Crystal record: Ta2Rh2GaAl (P-6m2)

This crystal was derived from Ti2Rh2GaAl (P-6m2) by replacing Ti by Ta.

Method
We optimised the atoms and lattice with plane-wave r2SCAN in our DFT code, keeping the symmetry. For comparison we relaxed it with the hybrid HSE06 (our DFT code), PBEsol (our DFT code) and the machine-learned potential MACE-MPA-0.

Computing times, on virtual CPUs of a shared AMD EPYC server
Method | k-points | One run
r2SCAN (our DFT code) | 9×9×7 | 44 s on 1 CPU
r2SCAN (VASP) | 9×9×7 | not given
PBEsol (our DFT code) | 9×9×7 | 32 s on 1 CPU
LAK (VASP) | 9×9×7 | not given
HSE06 (our DFT code) | 7×7×6 | 51 s on 4 CPUs
MACE-MPA-0 | n/a | under 1 s on 1 CPU
One run is the wall time to compute the 6-atom cell from scratch, at fixed geometry with those k-points, plus any analysis of its bands, orbitals and charges, which differs between methods.

HSE06 tends to make a metal's bands too wide and its moments too large, so a GGA is often nearer to measurement. The density of states is a broadened average over interpolated bands, and can be 20% or more from the value at the Fermi level itself.

Structure
The crystal is hexagonal (P-6m2). Its primitive cell in fractional coordinates:
a, b, c = 4.444, 4.444, 5.305 Å; α, β, γ = 90°, 90°, 120°
Al 0.6667 0.3333 0
Ta 0 0 0.2504
Ta 0 0 0.7496
Ga 0.3333 0.6667 0.5
Rh 0.3333 0.6667 0
Rh 0.6667 0.3333 0.5

Stability
At 0 K, PBEsol finds it unstable, with imaginary vibration at the zone centre (down to 43i cm⁻¹).

Properties
Property | Method and value
Formation energy (eV/atom) | r2SCAN gives −0.589, HSE06 gives −0.704, PBEsol gives −0.559, MACE-MPA-0 gives −0.520
Volume per atom (Å³) | r2SCAN gives 15.12, HSE06 gives 15.03, PBEsol gives 14.92, MACE-MPA-0 gives 15.44
Bulk modulus (GPa) | PBEsol gives 212, MACE-MPA-0 gives 212
Density of states at E_F (states/eV per atom) | r2SCAN gives 0.50, HSE06 gives 0.34, PBEsol gives 0.51
Shear modulus (GPa) | PBEsol gives 61, MACE-MPA-0 gives 53
Debye temperature from elasticity (K) | PBEsol gives 304, MACE-MPA-0 gives 286

It has no band gap in r2SCAN, and the states at the Fermi level are mainly Ta d and Rh d. It has none in HSE06 either.